Relaxed structures: Mg2HgZnSe4

In Mg2HgZnSe4, every Hg atom was replaced by Be or Pb. Each began in the structure of Mg2HgZnSe4, and the atoms and the lattice relaxed within its symmetry.

Mg2HgZnSe4 (I-42m), relaxed in HSE06 (our DFT code):
{"group": "I-42m", "cell": {"a": 5.965, "c": 11.789}, "sites": [["Hg", "2a", 0, 0, 0], ["Mg", "4d", 0, 0.5, 0.25], ["Se", "8i", 0.2355, 0.2355, 0.6253], ["Zn", "2b", 0, 0, 0.5]]}

Mg2HgZnSe4 (I-42m), relaxed in LDA (VASP):
{"group": "I-42m", "cell": {"a": 5.877, "c": 11.59}, "sites": [["Hg", "2a", 0, 0, 0], ["Mg", "4d", 0, 0.5, 0.25], ["Se", "8i", 0.2337, 0.2337, 0.6245], ["Zn", "2b", 0, 0, 0.5]]}

Mg2HgZnSe4 (I-42m), relaxed in mBEEF (VASP):
{"group": "I-42m", "cell": {"a": 5.945, "c": 11.802}, "sites": [["Hg", "2a", 0, 0, 0], ["Mg", "4d", 0, 0.5, 0.25], ["Se", "8i", 0.2356, 0.2356, 0.6261], ["Zn", "2b", 0, 0, 0.5]]}

Mg2HgZnSe4 (I-42m), relaxed in HISS+SOC (our DFT code):
{"group": "I-42m", "cell": {"a": 5.929, "c": 11.731}, "sites": [["Hg", "2a", 0, 0, 0], ["Mg", "4d", 0, 0.5, 0.25], ["Se", "8i", 0.2362, 0.2362, 0.6244], ["Zn", "2b", 0, 0, 0.5]]}

Mg2BeZnSe4 (I-42m), relaxed in PBEsol (our DFT code):
{"group": "I-42m", "cell": {"a": 5.608, "c": 11.503}, "sites": [["Be", "2a", 0, 0, 0], ["Mg", "4d", 0, 0.5, 0.25], ["Se", "8i", 0.2335, 0.2335, 0.1115], ["Zn", "2b", 0, 0, 0.5]]}

Mg2BeZnSe4 (I-42m), relaxed in r2SCAN (our DFT code):
{"group": "I-42m", "cell": {"a": 5.643, "c": 11.504}, "sites": [["Be", "2a", 0, 0, 0], ["Mg", "4d", 0, 0.5, 0.25], ["Se", "8i", 0.2339, 0.2339, 0.1126], ["Zn", "2b", 0, 0, 0.5]]}

Mg2BeZnSe4 (I-42m), relaxed in LDA (VASP):
{"group": "I-42m", "cell": {"a": 5.555, "c": 11.413}, "sites": [["Be", "2a", 0, 0, 0], ["Mg", "4d", 0, 0.5, 0.25], ["Se", "8i", 0.2338, 0.2338, 0.1115], ["Zn", "2b", 0, 0, 0.5]]}

Mg2BeZnSe4 (I-42m), relaxed in mBEEF (VASP):
{"group": "I-42m", "cell": {"a": 5.646, "c": 11.487}, "sites": [["Be", "2a", 0, 0, 0], ["Mg", "4d", 0, 0.5, 0.25], ["Se", "8i", 0.2322, 0.2322, 0.1134], ["Zn", "2b", 0, 0, 0.5]]}

Mg2BeZnSe4 (I-42m), relaxed in HISS+SOC (our DFT code):
{"group": "I-42m", "cell": {"a": 5.63, "c": 11.482}, "sites": [["Be", "2a", 0, 0, 0], ["Mg", "4d", 0, 0.5, 0.25], ["Se", "8i", 0.2334, 0.2334, 0.1124], ["Zn", "2b", 0, 0, 0.5]]}

Mg2PbZnSe4 (I-42m), relaxed in PBEsol (our DFT code):
{"group": "I-42m", "cell": {"a": 6.209, "c": 11.502}, "sites": [["Mg", "4d", 0, 0.5, 0.25], ["Pb", "2a", 0, 0, 0], ["Se", "8i", 0.2168, 0.2168, 0.6335], ["Zn", "2b", 0, 0, 0.5]]}

Mg2PbZnSe4 (I-42m), relaxed in r2SCAN (our DFT code):
{"group": "I-42m", "cell": {"a": 6.234, "c": 11.573}, "sites": [["Mg", "4d", 0, 0.5, 0.25], ["Pb", "2a", 0, 0, 0], ["Se", "8i", 0.2166, 0.2166, 0.6344], ["Zn", "2b", 0, 0, 0.5]]}

Mg2PbZnSe4 (I-42m), relaxed in LDA (VASP):
{"group": "I-42m", "cell": {"a": 6.171, "c": 11.298}, "sites": [["Mg", "4d", 0, 0.5, 0.25], ["Pb", "2a", 0, 0, 0], ["Se", "8i", 0.2164, 0.2164, 0.634], ["Zn", "2b", 0, 0, 0.5]]}

Mg2PbZnSe4 (I-42m), relaxed in mBEEF (VASP):
{"group": "I-42m", "cell": {"a": 6.173, "c": 11.904}, "sites": [["Mg", "4d", 0, 0.5, 0.25], ["Pb", "2a", 0, 0, 0], ["Se", "8i", 0.2182, 0.2182, 0.6345], ["Zn", "2b", 0, 0, 0.5]]}

Mg2PbZnSe4 (I-42m), relaxed in HISS+SOC (our DFT code):
{"group": "I-42m", "cell": {"a": 6.203, "c": 11.638}, "sites": [["Mg", "4d", 0, 0.5, 0.25], ["Pb", "2a", 0, 0, 0], ["Se", "8i", 0.2175, 0.2175, 0.6338], ["Zn", "2b", 0, 0, 0.5]]}

Mg2PbZnSe4 (I-42m), held on the lattice of Mg2HgZnSe4, relaxed in HSE06 (our DFT code):
{"group": "I-42m", "cell": {"a": 5.965, "c": 11.789}, "sites": [["Mg", "4d", 0, 0.5, 0.25], ["Pb", "2a", 0, 0, 0], ["Se", "8i", 0.2167, 0.2167, 0.6347], ["Zn", "2b", 0, 0, 0.5]]}

Mg2PbZnSe4 (I-42m), held on the lattice of Mg2HgZnSe4, relaxed in PBEsol (our DFT code):
{"group": "I-42m", "cell": {"a": 5.93, "c": 11.704}, "sites": [["Mg", "4d", 0, 0.5, 0.25], ["Pb", "2a", 0, 0, 0], ["Se", "8i", 0.2157, 0.2157, 0.6338], ["Zn", "2b", 0, 0, 0.5]]}

Mg2PbZnSe4 (I-42m), held on the lattice of Mg2HgZnSe4, relaxed in r2SCAN (our DFT code):
{"group": "I-42m", "cell": {"a": 5.961, "c": 11.736}, "sites": [["Mg", "4d", 0, 0.5, 0.25], ["Pb", "2a", 0, 0, 0], ["Se", "8i", 0.2157, 0.2157, 0.6346], ["Zn", "2b", 0, 0, 0.5]]}

Mg2PbZnSe4 (I-42m), held on the lattice of Mg2HgZnSe4, relaxed in LDA (VASP):
{"group": "I-42m", "cell": {"a": 5.878, "c": 11.591}, "sites": [["Mg", "4d", 0, 0.5, 0.25], ["Pb", "2a", 0, 0, 0], ["Se", "8i", 0.2153, 0.2153, 0.6341], ["Zn", "2b", 0, 0, 0.5]]}

Mg2PbZnSe4 (I-42m), held on the lattice of Mg2HgZnSe4, relaxed in mBEEF (VASP):
{"group": "I-42m", "cell": {"a": 5.945, "c": 11.803}, "sites": [["Mg", "4d", 0, 0.5, 0.25], ["Pb", "2a", 0, 0, 0], ["Se", "8i", 0.2172, 0.2172, 0.635], ["Zn", "2b", 0, 0, 0.5]]}

Mg2PbZnSe4 (I-42m), held on the lattice of Mg2HgZnSe4, relaxed in HISS+SOC (our DFT code):
{"group": "I-42m", "cell": {"a": 5.929, "c": 11.731}, "sites": [["Mg", "4d", 0, 0.5, 0.25], ["Pb", "2a", 0, 0, 0], ["Se", "8i", 0.2166, 0.2166, 0.6342], ["Zn", "2b", 0, 0, 0.5]]}
